Relaxed structures: BiSbSeTe2

In BiSbSeTe2, every Bi atom was replaced by Sc, As or In. Each began in the structure of BiSbSeTe2, and the atoms and the lattice relaxed within its symmetry.

InSbSeTe2 (C2/m), held on the lattice of BiSbSeTe2, relaxed in PBE+D3(BJ) (VASP):
{"group": "C2/m", "cell": {"a": 19.85, "b": 4.241, "c": 7.361, "beta": 97.03}, "sites": [["In", "4i", 0.09, 0, 0.1974], ["Sb", "4i", 0.0902, 0.5, 0.6935], ["Se", "2b", 0, 0.5, 0], ["Se", "2c", 0, 0, 0.5], ["Te", "4i", 0.172, 0.5, 0.3888], ["Te", "4i", 0.175, 0, 0.892]]}
